Relaxed structures: LuTaO4

The Lu and Ta atoms of LuTaO4 were arranged in different patterns on the sites that they share. All patterns used one cell of 24 atoms with 8 of these sites, and the atoms and the lattice relaxed.

LuTaO4 (Cmmm), relaxed in r2SCAN (VASP):
{"group": "Cmmm", "cell": {"a": 6.858, "b": 7.042, "c": 3.199}, "sites": [["Lu", "2c", 0, 0.5, 0.5], ["O", "4g", 0.2159, 0.5, 0], ["O", "4j", 0, 0.1805, 0.5], ["Ta", "2a", 0, 0, 0]]}

LuTaO4 (P-421m), relaxed in r2SCAN (VASP):
{"group": "P-42_1m", "cell": {"a": 4.853, "c": 6.522}, "sites": [["Lu", "2c", 0, 0.5, 0.3732], ["O", "4e", 0.186, 0.686, 0.6505], ["O", "4e", 0.206, 0.706, 0.1014], ["Ta", "2c", 0, 0.5, 0.8745]]}

LuTaO4 (P-421m), relaxed in PBEsol (VASP):
{"group": "P-42_1m", "cell": {"a": 4.844, "c": 6.489}, "sites": [["Lu", "2c", 0, 0.5, 0.374], ["O", "4e", 0.1866, 0.6866, 0.6497], ["O", "4e", 0.2058, 0.7058, 0.1015], ["Ta", "2c", 0, 0.5, 0.8749]]}

LuTaO4 (Immm), relaxed in PBEsol (VASP):
{"group": "Immm", "cell": {"a": 6.854, "b": 6.903, "c": 12.936}, "sites": [["Lu", "4i", 0, 0, 0.2534], ["Lu", "4j", 0, 0.5, 0.1244], ["O", "4g", 0, 0.2829, 0], ["O", "4h", 0, 0.3059, 0.5], ["O", "8l", 0, 0.3131, 0.2669], ["O", "8m", 0.1886, 0, 0.3869], ["O", "8m", 0.2041, 0, 0.1134], ["Ta", "2a", 0, 0, 0], ["Ta", "2c", 0, 0, 0.5], ["Ta", "4j", 0, 0.5, 0.3756]]}

LuTaO4 (Imm2), relaxed in PBEsol (VASP):
{"group": "Imm2", "cell": {"a": 6.897, "b": 6.921, "c": 12.893}, "sites": [["Lu", "2a", 0, 0, 0.2509], ["Lu", "2a", 0, 0, 0.9992], ["Lu", "2b", 0, 0.5, 0.3796], ["Lu", "2b", 0, 0.5, 0.6222], ["O", "4c", 0.1912, 0.5, 0.7676], ["O", "4c", 0.1922, 0.5, 0.0004], ["O", "4c", 0.1975, 0.5, 0.5007], ["O", "4c", 0.2058, 0.5, 0.234], ["O", "4d", 0, 0.1804, 0.6257], ["O", "4d", 0, 0.1864, 0.3921], ["O", "4d", 0, 0.2012, 0.857], ["O", "4d", 0, 0.2172, 0.127], ["Ta", "2a", 0, 0, 0.4985], ["Ta", "2a", 0, 0, 0.7452], ["Ta", "2b", 0, 0.5, 0.1256], ["Ta", "2b", 0, 0.5, 0.87]]}
